ZnGa2S2Te2 (P1)

The starting structure is a calculated one from the Open Quantum Materials Database.

How was it computed?
PBEsol: plane-wave DFT (GPAW), gave the structure
HSE06: hybrid DFT (VASP), relaxed for itself
PET-OMat-S: machine-learned potential, relaxed for itself

Computing times, on virtual CPUs of a shared Intel Xeon server
Method | k-points | One run
PBEsol (GPAW) | 5×5×4 | 2.4 min on 2 CPUs
r2SCAN (GPAW) | 5×5×4 | 2.6 min on 4 CPUs
TASK (VASP) | 5×5×4 | not given
DD-RSH-CAM (VASP) | 3×3×3 | not given
HSE06 (VASP) | 3×3×3 | not given
PET-OMat-S | n/a | under 1 s on 1 CPU
One run is the wall time to compute the 7-atom cell from scratch, at fixed geometry with those k-points, plus any analysis of its bands, orbitals and charges, which differs between methods. One run of DD-RSH-CAM (VASP) leaves out the run for its permittivity. Semilocal runs correct the energies, forces and stresses of HSE06 (VASP) for a coarse k-mesh, and a single run's time leaves them out.

Spin-orbit coupling is left out of the properties listed below, though the crystal holds Te. The formation energy's elemental references include the S8 molecule. The HSE06 k-mesh is coarse, which can put its gap about 0.05 eV off.

What does the calculation predict?
Property | PBEsol | HSE06 | PET-OMat-S
Band gap (eV) | 1.37 | 2.27 | n/a
Formation energy (eV/atom) | −0.517 | −0.636 | −0.531
Volume per atom (Å³) | 25.05 | 25.97 | 26.57
Bulk modulus (GPa) | 41 | n/a | 35
Harmonic-mean electron mass (m_e) | 0.152 | 0.187 | n/a
Harmonic-mean hole mass (m_e) | 0.29 | 0.58 | n/a

In PBEsol the gap is direct; the valence edge is mainly Te p and S p.

What is known of its stability?
At 0 K, PBEsol finds no imaginary vibration at the zone centre.

Where are the atoms?
data_ZnGa2S2Te2
_symmetry_space_group_name_H-M 'P1'
_symmetry_Int_Tables_number 1
_cell_length_a 5.507
_cell_length_b 5.704
_cell_length_c 6.736
_cell_angle_alpha 112.94
_cell_angle_beta 113.61
_cell_angle_gamma 90.17
loop_
_atom_site_label
_atom_site_fract_x
_atom_site_fract_y
_atom_site_fract_z
S1 0.3865 0.8997 0.2421
S2 0.6362 0.6564 0.7462
Zn1 0.0023 0.0034 0.0032
Ga1 0.2795 0.778 0.4951
Ga2 0.4976 0.5496 0.989
Te1 0.0873 0.1612 0.7154
Te2 0.8653 0.3982 0.277

Zn has 2 S at 2.33 to 2.34 and 2 Te at 2.62 to 2.63 Å; Ga has 2 S at 2.32 to 2.34 and 2 Te at 2.60 to 2.62 Å.